Relaxed structures: SrFCl

Films of SrFCl with (100) faces were cut to different thicknesses. Each has the bulk's composition, and bare surfaces. The in-plane lattice was held at the bulk's, and all atoms relaxed.

The (100) surface of SrFCl (P4/nmm), 4.2 Å film, relaxed in PBE:
6
Lattice="4.166 0 0 0 7.0566 0 0 0 15.083" pbc="T T F"
Cl 0 2.969 5.962
F 2.083 6.412 6.749
Sr 0 5.421 7.519
Sr 2.083 1.636 7.564
F 0 0.645 8.334
Cl 2.083 4.088 9.121

The (100) surface of SrFCl (P4/nmm), 6.2 Å film, relaxed in PBE:
9
Lattice="4.166 0 0 0 7.0566 0 0 0 17.1661" pbc="T T F"
F 2.083 6.432 5.848
Cl 0 2.679 6.577
Sr 0 5.687 6.56
F 0 0.178 8.583
Sr 2.083 1.815 8.583
Cl 2.083 4.795 8.583
Cl 0 2.679 10.59
Sr 0 5.687 10.606
F 2.083 6.432 11.318

The (100) surface of SrFCl (P4/nmm), 8.3 Å film, relaxed in PBE:
12
Lattice="4.166 0 0 0 7.0566 0 0 0 19.2491" pbc="T T F"
Cl 0 2.529 6.423
F 2.083 6.565 6.431
Sr 0 5.419 6.827
Sr 2.083 1.351 8.311
F 0 7.039 8.592
Cl 2.083 4.505 8.764
Cl 0 2.551 10.485
F 2.083 0.017 10.657
Sr 0 5.706 10.938
Sr 2.083 1.638 12.422
F 0 0.491 12.819
Cl 2.083 4.527 12.826

The (100) surface of SrFCl (P4/nmm), 10.4 Å film, relaxed in PBE:
15
Lattice="4.166 0 0 0 7.0566 0 0 0 21.3322" pbc="T T F"
F 2.083 6.573 6.257
Cl 0 2.631 6.511
Sr 0 5.551 6.696
F 0 0.089 8.52
Sr 2.083 1.541 8.477
Cl 2.083 4.612 8.731
F 2.083 0.138 10.666
Cl 0 2.546 10.666
Sr 0 5.82 10.666
Cl 2.083 4.612 12.602
F 0 0.089 12.812
Sr 2.083 1.541 12.855
Sr 0 5.551 14.636
Cl 0 2.631 14.821
F 2.083 6.573 15.075
